Relaxed structures: ScZnVO4

One point defect at a time was put into ScZnVO4: Sc vacancy; V vacancy. The perfect cell has 28 atoms. Its lattice was held, and the atoms relaxed.

ScZnVO4 (Imma), spin-polarized, relaxed in r2SCAN:
{"group": "Imma", "cell": {"a": 5.877, "b": 6.151, "c": 8.625}, "sites": [["O", "8h", 0, 0.0223, 0.7555], ["O", "8i", 0.2372, 0.25, 0.9859], ["Sc", "4a", 0, 0, 0], ["V", "4d", 0.25, 0.25, 0.75], ["Zn", "4e", 0, 0.25, 0.3749]]}

ScZnVO4 (Imma), spin-polarized, relaxed in PBEsol:
{"group": "Imma", "cell": {"a": 5.844, "b": 6.14, "c": 8.558}, "sites": [["O", "8h", 0, 0.023, 0.7542], ["O", "8i", 0.2374, 0.25, 0.9852], ["Sc", "4a", 0, 0, 0], ["V", "4d", 0.25, 0.25, 0.75], ["Zn", "4e", 0, 0.25, 0.3746]]}

A neutral Sc vacancy in ScZnVO4 (Imma), 28-atom cell, spin-polarized, relaxed in r2SCAN:
{"group": "P2/m", "cell": {"a": 6.151, "b": 5.877, "c": 8.625, "beta": 90.0}, "sites": [["O", "2m", 0.0392, 0, 0.7333], ["O", "2m", 0.4722, 0, 0.7557], ["O", "2n", 0.0147, 0.5, 0.7464], ["O", "2n", 0.4694, 0.5, 0.7428], ["O", "4o", 0.2502, 0.2645, 0.5205], ["O", "4o", 0.2661, 0.2534, 0.97], ["Sc", "1d", 0.5, 0, 0], ["Sc", "1f", 0, 0.5, 0.5], ["Sc", "1h", 0.5, 0.5, 0.5], ["V", "4o", 0.239, 0.2456, 0.7637], ["Zn", "2m", 0.249, 0, 0.3811], ["Zn", "2n", 0.2566, 0.5, 0.1244]]}

A neutral Sc vacancy in ScZnVO4 (Imma), 28-atom cell, spin-polarized, relaxed in PBEsol:
{"group": "P2/m", "cell": {"a": 6.14, "b": 5.844, "c": 8.558, "beta": 90.0}, "sites": [["O", "2m", 0.0375, 0, 0.7334], ["O", "2m", 0.4726, 0, 0.7539], ["O", "2n", 0.0169, 0.5, 0.7475], ["O", "2n", 0.468, 0.5, 0.7435], ["O", "4o", 0.2504, 0.2648, 0.5198], ["O", "4o", 0.2648, 0.2505, 0.9719], ["Sc", "1d", 0.5, 0, 0], ["Sc", "1f", 0, 0.5, 0.5], ["Sc", "1h", 0.5, 0.5, 0.5], ["V", "4o", 0.2398, 0.2439, 0.7631], ["Zn", "2m", 0.2494, 0, 0.3807], ["Zn", "2n", 0.2548, 0.5, 0.1233]]}

A neutral V vacancy in ScZnVO4 (Imma), 28-atom cell, spin-polarized, relaxed in r2SCAN:
{"group": "P2/m", "cell": {"a": 5.877, "b": 6.151, "c": 8.625, "beta": 90.0}, "sites": [["O", "2m", 0.0162, 0, 0.2816], ["O", "2m", 0.4977, 0, 0.724], ["O", "2n", 0.0165, 0.5, 0.233], ["O", "2n", 0.478, 0.5, 0.2756], ["O", "4o", 0.2202, 0.2644, 0.0055], ["O", "4o", 0.2495, 0.2145, 0.4956], ["Sc", "4o", 0.2691, 0.2576, 0.2368], ["V", "1b", 0, 0.5, 0], ["V", "1c", 0, 0, 0.5], ["V", "1g", 0.5, 0, 0.5], ["Zn", "2m", 0.2287, 0, 0.8777], ["Zn", "2n", 0.2418, 0.5, 0.62]]}

A neutral V vacancy in ScZnVO4 (Imma), 28-atom cell, spin-polarized, relaxed in PBEsol:
{"group": "P2/m", "cell": {"a": 5.844, "b": 6.14, "c": 8.558, "beta": 90.0}, "sites": [["O", "2m", 0.0205, 0, 0.2765], ["O", "2m", 0.5, 0, 0.7329], ["O", "2n", 0.015, 0.5, 0.2289], ["O", "2n", 0.4763, 0.5, 0.2778], ["O", "4o", 0.2201, 0.2708, 0.003], ["O", "4o", 0.2465, 0.2156, 0.4959], ["Sc", "4o", 0.2701, 0.2555, 0.2368], ["V", "1b", 0, 0.5, 0], ["V", "1c", 0, 0, 0.5], ["V", "1g", 0.5, 0, 0.5], ["Zn", "2m", 0.2295, 0, 0.8779], ["Zn", "2n", 0.2411, 0.5, 0.62]]}
